Relaxed structures: MoPt12In3

One point defect at a time was put into MoPt12In3: In vacancy (site 2 of 2); Pt vacancy (site 2 of 5). The perfect cell has 32 atoms. Its lattice was held, and the atoms relaxed.

MoPt12In3 (P4/mmm), relaxed in r2SCAN (our DFT code):
{"group": "P4/mmm", "cell": {"a": 3.991, "c": 16.013}, "sites": [["In", "1b", 0, 0, 0.5], ["In", "2g", 0, 0, 0.251], ["Mo", "1a", 0, 0, 0], ["Pt", "1c", 0.5, 0.5, 0], ["Pt", "1d", 0.5, 0.5, 0.5], ["Pt", "2h", 0.5, 0.5, 0.2455], ["Pt", "4i", 0, 0.5, 0.1176], ["Pt", "4i", 0, 0.5, 0.3741]]}

MoPt12In3 (P4/mmm), relaxed in PBEsol (VASP):
{"group": "P4/mmm", "cell": {"a": 3.971, "c": 15.921}, "sites": [["In", "1b", 0, 0, 0.5], ["In", "2g", 0, 0, 0.2506], ["Mo", "1a", 0, 0, 0], ["Pt", "1c", 0.5, 0.5, 0], ["Pt", "1d", 0.5, 0.5, 0.5], ["Pt", "2h", 0.5, 0.5, 0.2456], ["Pt", "4i", 0, 0.5, 0.1176], ["Pt", "4i", 0, 0.5, 0.3741]]}

MoPt12In3 (P4/mmm), relaxed in rVV10 (our DFT code):
{"group": "P4/mmm", "cell": {"a": 4.061, "c": 16.3}, "sites": [["In", "1b", 0, 0, 0.5], ["In", "2g", 0, 0, 0.2506], ["Mo", "1a", 0, 0, 0], ["Pt", "1c", 0.5, 0.5, 0], ["Pt", "1d", 0.5, 0.5, 0.5], ["Pt", "2h", 0.5, 0.5, 0.2452], ["Pt", "4i", 0, 0.5, 0.1172], ["Pt", "4i", 0, 0.5, 0.3739]]}

MoPt12In3 (P4/mmm), relaxed in r2SCAN+SOC (our DFT code):
{"group": "P4/mmm", "cell": {"a": 3.99, "c": 16.007}, "sites": [["In", "1b", 0, 0, 0.5], ["In", "2g", 0, 0, 0.2508], ["Mo", "1a", 0, 0, 0], ["Pt", "1c", 0.5, 0.5, 0], ["Pt", "1d", 0.5, 0.5, 0.5], ["Pt", "2h", 0.5, 0.5, 0.2453], ["Pt", "4i", 0, 0.5, 0.1176], ["Pt", "4i", 0, 0.5, 0.374]]}

A neutral In vacancy (site 2 of 2) in MoPt12In3 (P4/mmm), 32-atom cell, relaxed in r2SCAN (our DFT code):
{"group": "I4mm", "cell": {"a": 5.645, "c": 32.025}, "sites": [["In", "2a", 0, 0, 0.2485], ["In", "2a", 0, 0, 0.3742], ["In", "2a", 0, 0, 0.6255], ["In", "2a", 0, 0, 0.7456], ["In", "2a", 0, 0, 0.8746], ["Mo", "2a", 0, 0, 0.0029], ["Mo", "2a", 0, 0, 0.5026], ["Pt", "4b", 0, 0.5, 0.0019], ["Pt", "4b", 0, 0.5, 0.1231], ["Pt", "4b", 0, 0.5, 0.2483], ["Pt", "4b", 0, 0.5, 0.3777], ["Pt", "8c", 0.2435, 0.2435, 0.1838], ["Pt", "8c", 0.2471, 0.2471, 0.0613], ["Pt", "8c", 0.249, 0.249, 0.8119], ["Pt", "8c", 0.2495, 0.2495, 0.4427]]}

A neutral In vacancy (site 2 of 2) in MoPt12In3 (P4/mmm), 32-atom cell, relaxed in PBEsol (VASP):
{"group": "I4mm", "cell": {"a": 5.615, "c": 31.842}, "sites": [["In", "2a", 0, 0, 0.2485], ["In", "2a", 0, 0, 0.3744], ["In", "2a", 0, 0, 0.6253], ["In", "2a", 0, 0, 0.7456], ["In", "2a", 0, 0, 0.8748], ["Mo", "2a", 0, 0, 0.0027], ["Mo", "2a", 0, 0, 0.5026], ["Pt", "4b", 0, 0.5, 0.0019], ["Pt", "4b", 0, 0.5, 0.1231], ["Pt", "4b", 0, 0.5, 0.2483], ["Pt", "4b", 0, 0.5, 0.3777], ["Pt", "8c", 0.2434, 0.2434, 0.1837], ["Pt", "8c", 0.2469, 0.2469, 0.0614], ["Pt", "8c", 0.2489, 0.2489, 0.8119], ["Pt", "8c", 0.2495, 0.2495, 0.4426]]}

A neutral In vacancy (site 2 of 2) in MoPt12In3 (P4/mmm), 32-atom cell, relaxed in rVV10 (our DFT code):
{"group": "I4mm", "cell": {"a": 5.744, "c": 32.599}, "sites": [["In", "2a", 0, 0, 0.2485], ["In", "2a", 0, 0, 0.3744], ["In", "2a", 0, 0, 0.6252], ["In", "2a", 0, 0, 0.7456], ["In", "2a", 0, 0, 0.8748], ["Mo", "2a", 0, 0, 0.0028], ["Mo", "2a", 0, 0, 0.5026], ["Pt", "4b", 0, 0.5, 0.0019], ["Pt", "4b", 0, 0.5, 0.1229], ["Pt", "4b", 0, 0.5, 0.2483], ["Pt", "4b", 0, 0.5, 0.3779], ["Pt", "8c", 0.2433, 0.2433, 0.1836], ["Pt", "8c", 0.2468, 0.2468, 0.0613], ["Pt", "8c", 0.249, 0.249, 0.812], ["Pt", "8c", 0.2495, 0.2495, 0.4428]]}

A neutral In vacancy (site 2 of 2) in MoPt12In3 (P4/mmm), 32-atom cell, relaxed in r2SCAN+SOC (our DFT code):
{"group": "I4mm", "cell": {"a": 5.643, "c": 32.014}, "sites": [["In", "2a", 0, 0, 0.2486], ["In", "2a", 0, 0, 0.3743], ["In", "2a", 0, 0, 0.6254], ["In", "2a", 0, 0, 0.7457], ["In", "2a", 0, 0, 0.8747], ["Mo", "2a", 0, 0, 0.0029], ["Mo", "2a", 0, 0, 0.5027], ["Pt", "4b", 0, 0.5, 0.0019], ["Pt", "4b", 0, 0.5, 0.1231], ["Pt", "4b", 0, 0.5, 0.2483], ["Pt", "4b", 0, 0.5, 0.3777], ["Pt", "8c", 0.2433, 0.2433, 0.1837], ["Pt", "8c", 0.2469, 0.2469, 0.0614], ["Pt", "8c", 0.2489, 0.2489, 0.8119], ["Pt", "8c", 0.2495, 0.2495, 0.4426]]}

A neutral Pt vacancy (site 2 of 5) in MoPt12In3 (P4/mmm), 32-atom cell, relaxed in r2SCAN (our DFT code):
{"group": "I4/mmm", "cell": {"a": 5.645, "c": 32.025}, "sites": [["In", "4c", 0, 0.5, 0], ["In", "8g", 0, 0.5, 0.1238], ["Mo", "4d", 0, 0.5, 0.25], ["Pt", "2a", 0, 0, 0], ["Pt", "4e", 0, 0, 0.1283], ["Pt", "4e", 0, 0, 0.2503], ["Pt", "4e", 0, 0, 0.3739], ["Pt", "16m", 0.2477, 0.2477, 0.438], ["Pt", "16m", 0.2494, 0.2494, 0.3088]]}

A neutral Pt vacancy (site 2 of 5) in MoPt12In3 (P4/mmm), 32-atom cell, relaxed in PBEsol (VASP):
{"group": "I4/mmm", "cell": {"a": 5.615, "c": 31.842}, "sites": [["In", "4c", 0, 0.5, 0], ["In", "8g", 0, 0.5, 0.124], ["Mo", "4d", 0, 0.5, 0.25], ["Pt", "2a", 0, 0, 0], ["Pt", "4e", 0, 0, 0.1281], ["Pt", "4e", 0, 0, 0.2502], ["Pt", "4e", 0, 0, 0.3739], ["Pt", "16m", 0.2479, 0.2479, 0.4378], ["Pt", "16m", 0.2495, 0.2495, 0.3089]]}

A neutral Pt vacancy (site 2 of 5) in MoPt12In3 (P4/mmm), 32-atom cell, relaxed in rVV10 (our DFT code):
{"group": "I4/mmm", "cell": {"a": 5.744, "c": 32.599}, "sites": [["In", "4c", 0, 0.5, 0], ["In", "8g", 0, 0.5, 0.124], ["Mo", "4d", 0, 0.5, 0.25], ["Pt", "2a", 0, 0, 0], ["Pt", "4e", 0, 0, 0.1284], ["Pt", "4e", 0, 0, 0.2502], ["Pt", "4e", 0, 0, 0.3737], ["Pt", "16m", 0.2475, 0.2475, 0.438], ["Pt", "16m", 0.2495, 0.2495, 0.3087]]}

A neutral Pt vacancy (site 2 of 5) in MoPt12In3 (P4/mmm), 32-atom cell, relaxed in r2SCAN+SOC (our DFT code):
{"group": "I4/mmm", "cell": {"a": 5.643, "c": 32.014}, "sites": [["In", "4c", 0, 0.5, 0], ["In", "8g", 0, 0.5, 0.1239], ["Mo", "4d", 0, 0.5, 0.25], ["Pt", "2a", 0, 0, 0], ["Pt", "4e", 0, 0, 0.1283], ["Pt", "4e", 0, 0, 0.2502], ["Pt", "4e", 0, 0, 0.3739], ["Pt", "16m", 0.2479, 0.2479, 0.4379], ["Pt", "16m", 0.2495, 0.2495, 0.3089]]}
